Crystal record: Mg4Hf3ZrRh4Ga4 (P-43m)

Mg4Hf3ZrRh4Ga4 was derived from MgHfRhGa (F-43m) by replacing 25% of the Hf by Zr in an ordered pattern.

r2SCAN: meta-GGA DFT (VASP), gave the structure
PBEsol: plane-wave DFT (VASP), relaxed for itself
PET-OMat-S: machine-learned potential, relaxed for itself

Computing times, on virtual CPUs of a shared Intel Xeon server
Method | k-points | One run
r2SCAN (VASP) | 5×5×5 | 3.9 min on 2 CPUs
PBEsol (VASP) | 5×5×5 | 2.9 min on 1 CPU
rSCAN (VASP) | 5×5×5 | 7.2 min on 1 CPU
MS0 (VASP) | 5×5×5 | 3.4 min on 2 CPUs
HSE06 (VASP) | 6×6×6 | 41 min on 16 CPUs
PET-OMat-S | n/a | under 1 s on 1 CPU
One run is the wall time to compute the 16-atom cell from scratch, at fixed geometry with those k-points, plus any analysis of its bands, orbitals and charges, which differs between methods. HSE06 (VASP) takes its exact exchange from every second k-point along each axis.

Optical values are for the mean permittivity over polarisations, from direct transitions, broadened by 0.1 eV or more, and lack excitons, local fields and phonons. They have a k-mesh of their own (8×8×8), which can leave them a few per cent off. Free electrons have Gaussian fillings of 0.2 eV here, and an assumed damping of 0.1 eV. In tests on known metals, the reflectance of orange or red light was typically 5 points off, but up to 30 in coloured ones such as copper and gold. In tests on known crystals, the index and extinction at 193 nm were typically 0.1 off, and at times 0.6. The k-mesh alone can make changes of about 3% in the density of states, so its trend here is hardly resolved. A review of the runs doubts the refractive index at 589 nm and reflectance at 589 nm, as the k-mesh, or the interpolation on it, may be too coarse.

{"space_group": "P-43m (No. 215)", "abc_angstrom": [6.444, 6.444, 6.444], "angles": [90, 90, 90], "sites": [["Mg", "1a", 0, 0, 0], ["Mg", "3c", 0, 0.5, 0.5], ["Ga", "4e", 0.248, 0.248, 0.752], ["Rh", "4e", 0.2466, 0.2466, 0.2466], ["Zr", "1b", 0.5, 0.5, 0.5], ["Hf", "3d", 0, 0, 0.5]]}

Property | r2SCAN | PBEsol | PET-OMat-S
Formation energy (eV/atom) | −0.579 | −0.536 | −0.534
Volume per atom (Å³) | 16.73 | 16.50 | 17.12
Reflectance at 589 nm (%) | 40.5 | 44.0 | n/a
Refractive index at 589 nm | 2.83 | 3.26 | n/a
Extinction coefficient at 193 nm | 2.28 | 2.02 | n/a
Bulk modulus (GPa) | n/a | n/a | 117

It has no band gap in r2SCAN, and the states at the Fermi level are mainly Rh d and Hf d. It has none in HSE06 either. With 6×6×6 k-points in place of 5×5×5, r2SCAN gives a reflectance at 589 nm of 44.5%.

At 0 K, PET-OMat-S finds no imaginary vibration at the zone centre.